Relaxed structures: NaMgF3

Films of NaMgF3 with (100) faces were cut to different thicknesses. Each has the bulk's composition, and bare surfaces. The in-plane lattice was held at the bulk's, and all atoms relaxed.

NaMgF3 (Pnma), relaxed in PBEsol (Quantum ESPRESSO):
{"group": "Pnma", "cell": {"a": 5.508, "b": 7.676, "c": 5.365}, "sites": [["F", "4c", 0.0295, 0.75, 0.5913], ["F", "8d", 0.2055, 0.5479, 0.203], ["Mg", "4b", 0, 0, 0.5], ["Na", "4c", 0.0479, 0.25, 0.9877]]}

The (100) surface of NaMgF3 (Pnma), 5.5 Å film, relaxed in PBEsol (Quantum ESPRESSO):
20
Lattice="7.6755 0 0 0 5.365 0 0 0 18.0028" pbc="T T F"
F 3.946 1.564 6.653
F 7.567 1.564 6.653
Na 1.919 2.488 7.103
Na 5.757 2.756 7.258
F 5.757 5.03 7.606
Mg 3.879 0.166 7.919
Mg 7.634 0.166 7.919
F 1.919 0.391 8.033
F 0.304 3.669 8.35
F 3.533 3.669 8.35
F 4.142 0.986 9.653
F 7.371 0.986 9.653
F 5.757 3.073 9.969
Mg 0.042 2.848 10.084
Mg 3.796 2.848 10.084
F 1.919 2.347 10.397
Na 1.919 0.073 10.745
Na 5.757 5.171 10.899
F 0.109 4.246 11.35
F 3.729 4.246 11.35

The (100) surface of NaMgF3 (Pnma), 8.2 Å film, relaxed in PBEsol (Quantum ESPRESSO):
30
Lattice="7.6755 0 0 0 5.365 0 0 0 20.75" pbc="T T F"
F 0.056 1.68 6.727
F 3.782 1.68 6.727
F 5.757 5.061 7.128
Na 5.757 2.7 7.262
Na 1.919 2.673 7.554
Mg 3.922 0.082 7.719
Mg 7.592 0.082 7.719
F 1.919 5.171 7.763
F 4.012 3.726 8.667
F 7.502 3.726 8.667
F 4.179 1 9.402
F 7.335 1 9.402
F 1.919 2.423 9.947
Na 1.919 0.117 10.183
Mg 0 2.683 10.375
Mg 3.838 2.683 10.375
Na 5.757 5.248 10.567
F 5.757 2.942 10.803
F 0.341 4.365 11.348
F 3.497 4.365 11.348
F 0.174 1.639 12.083
F 3.664 1.639 12.083
F 5.757 0.194 12.987
Mg 0.084 5.283 13.031
Mg 3.754 5.283 13.031
Na 5.757 2.692 13.196
Na 1.919 2.665 13.488
F 1.919 0.304 13.622
F 3.894 3.685 14.023
F 7.62 3.685 14.023

The (100) surface of NaMgF3 (Pnma), 11.0 Å film, relaxed in PBEsol (Quantum ESPRESSO):
40
Lattice="7.6755 0 0 0 5.365 0 0 0 23.4971" pbc="T T F"
F 3.924 1.631 6.656
F 7.59 1.631 6.656
Na 1.919 2.504 7.344
Na 5.757 2.656 7.413
F 5.757 4.918 7.355
Mg 3.905 0.082 7.738
Mg 7.608 0.082 7.738
F 1.919 0.175 7.754
F 0.243 3.708 8.608
F 3.595 3.708 8.608
F 4.161 1.021 9.397
F 7.352 1.021 9.397
Na 1.919 0.021 10.186
Mg 3.867 2.734 10.335
Mg 7.646 2.734 10.335
F 5.757 3.198 10.265
F 1.919 2.319 10.436
Na 5.757 0.085 10.75
F 0.322 4.346 11.462
F 3.516 4.346 11.462
F 4.16 1.663 12.035
F 7.354 1.663 12.035
Na 1.919 2.768 12.747
F 5.757 5.001 13.061
Mg 0.03 0.052 13.162
Mg 3.808 0.052 13.162
F 1.919 0.515 13.232
Na 5.757 2.704 13.311
F 0.324 3.704 14.1
F 3.514 3.704 14.1
F 4.08 1.025 14.89
F 7.433 1.025 14.89
F 5.757 2.857 15.743
Mg 0.067 2.764 15.759
Mg 3.771 2.764 15.759
F 1.919 2.236 16.142
Na 1.919 5.339 16.084
Na 5.757 5.186 16.153
F 0.086 4.313 16.841
F 3.752 4.313 16.841
